Relaxed structures: MoW2N3

One point defect at a time was put into MoW2N3: N vacancy; W vacancy; B interstitial. The perfect cell has 24 atoms. Its lattice was held, and the atoms relaxed.

MoW2N3 (R32), relaxed in r2SCAN:
{"group": "R32", "cell": {"a": 4.95, "c": 8.607}, "sites": [["Mo", "3a", 0, 0, 0], ["N", "9e", 0, 0.6716, 0.5], ["W", "6c", 0, 0, 0.3323]]}

MoW2N3 (R32), relaxed in PBE:
{"group": "R32", "cell": {"a": 4.974, "c": 8.64}, "sites": [["Mo", "3a", 0, 0, 0], ["N", "9e", 0, 0.6713, 0.5], ["W", "6c", 0, 0, 0.3323]]}

A neutral N vacancy in MoW2N3 (R32), 24-atom cell, relaxed in r2SCAN:
23
Lattice="-2.8579 4.95 -2.8691 -5.7158 0 2.8691 2.8579 4.95 2.8691" pbc="T T T"
Mo -2.88 4.963 -1.435
N -2.867 3.274 0.006
N -0.022 3.311 0.013
N -1.415 5.787 -0.014
N -2.817 8.226 0
N -0.004 8.232 0.014
N -4.3 5.766 0.054
W -2.843 0.011 1.428
Mo -4.3 2.483 1.435
W -1.431 2.457 1.441
Mo 0.02 4.966 1.409
W -1.432 7.407 1.442
W -2.875 4.949 1.451
W -5.701 4.963 1.466
Mo -4.29 7.4 1.46
N 1.43 5.791 2.815
N -4.269 0.846 2.863
N -2.852 3.329 2.871
N -1.451 5.755 2.867
N -2.879 8.263 2.856
W -4.272 2.486 4.296
W -2.866 4.965 4.287
W -4.291 7.405 4.272

A neutral N vacancy in MoW2N3 (R32), 24-atom cell, relaxed in PBE:
23
Lattice="-2.8717 4.974 -2.88 -5.7435 0 2.88 2.8717 4.974 2.88" pbc="T T T"
Mo -2.889 4.984 -1.44
N -2.881 3.291 0.007
N -0.02 3.33 0.013
N -1.419 5.814 -0.014
N -2.832 8.267 0
N -0.001 8.27 0.014
N -4.321 5.795 0.058
W -2.861 0.009 1.433
Mo -4.32 2.494 1.44
W -1.438 2.473 1.447
Mo 0.016 4.987 1.42
W -1.439 7.443 1.448
W -5.732 4.985 1.467
W -2.886 4.972 1.451
Mo -4.311 7.441 1.46
N 1.436 5.819 2.822
N -4.29 0.849 2.873
N -2.868 3.348 2.882
N -1.461 5.784 2.878
N -2.894 8.3 2.867
W -4.293 2.498 4.312
W -2.877 4.987 4.309
W -4.311 7.445 4.293

A neutral W vacancy in MoW2N3 (R32), 24-atom cell, relaxed in r2SCAN:
{"group": "R3", "cell": {"a": 9.9, "c": 8.607}, "sites": [["Mo", "3a", 0, 0, 0.1584], ["Mo", "9b", 0.1669, 0.3357, 0.4997], ["N", "9b", 0.0002, 0.6684, 0.0005], ["N", "9b", 0.0009, 0.1679, 0.6583], ["N", "9b", 0.0025, 0.1713, 0.0085], ["N", "9b", 0.1659, 0.4969, 0.9997], ["W", "3a", 0, 0, 0.5068], ["W", "9b", 0.003, 0.5002, 0.4992], ["W", "9b", 0.1638, 0.3333, 0.1676]]}

A neutral W vacancy in MoW2N3 (R32), 24-atom cell, relaxed in PBE:
{"group": "R3", "cell": {"a": 9.948, "c": 8.64}, "sites": [["Mo", "3a", 0, 0, 0.1582], ["Mo", "9b", 0.1667, 0.3353, 0.4998], ["N", "9b", 0.0009, 0.1678, 0.6588], ["N", "9b", 0.0017, 0.6667, 0.667], ["N", "9b", 0.0025, 0.171, 0.008], ["N", "9b", 0.1658, 0.4968, 0.9998], ["W", "3a", 0, 0, 0.5068], ["W", "9b", 0.0001, 0.4973, 0.8343], ["W", "9b", 0.003, 0.5001, 0.4991]]}

A neutral B interstitial in MoW2N3 (R32), 24-atom cell, relaxed in r2SCAN:
25
Lattice="-2.8579 4.95 -2.8691 -5.7158 0 2.8691 2.8579 4.95 2.8691" pbc="T T T"
Mo -2.81 4.931 -1.394
W -1.477 2.453 -1.264
N -4.269 5.742 0.026
N -1.435 5.789 0.047
N -1.307 0.849 0.073
N 0.028 3.327 0.124
N -2.833 3.354 0.128
N -7.065 5.732 0.089
B -5.659 3.33 0.613
W -2.802 0.139 1.316
Mo -4.331 7.412 1.309
W -1.29 7.403 1.325
Mo 0.049 5.007 1.449
W -1.374 2.505 1.476
W -2.834 5.003 1.469
Mo -4.132 2.445 1.601
W -5.643 5.097 1.613
N -2.808 8.286 2.147
N 0.104 3.333 2.686
N -2.807 3.429 2.922
N -1.418 5.847 2.866
N -5.622 8.267 2.871
N -4.16 5.831 3
W -4.205 2.517 4.299
W -2.768 4.99 4.356

A neutral B interstitial in MoW2N3 (R32), 24-atom cell, relaxed in PBE:
25
Lattice="-2.8717 4.974 -2.88 -5.7435 0 2.88 2.8717 4.974 2.88" pbc="T T T"
Mo -2.821 4.961 -1.395
W -1.483 2.462 -1.274
N -4.292 5.775 0.033
N -1.441 5.815 0.05
N -1.311 0.856 0.08
N 0.03 3.343 0.117
N -2.841 3.37 0.127
N -7.099 5.765 0.088
B -5.683 3.345 0.611
W -2.813 0.138 1.32
W -1.3 7.436 1.33
Mo -4.354 7.45 1.318
W -1.374 2.519 1.479
W -2.847 5.026 1.478
Mo 0.046 5.023 1.451
Mo -4.149 2.458 1.6
W -5.673 5.122 1.614
N -2.824 8.325 2.148
N 0.104 3.353 2.692
N -2.822 3.442 2.937
N -1.422 5.875 2.881
N -5.651 8.307 2.89
N -4.186 5.853 3.015
W -4.229 2.532 4.313
W -2.784 5.015 4.378
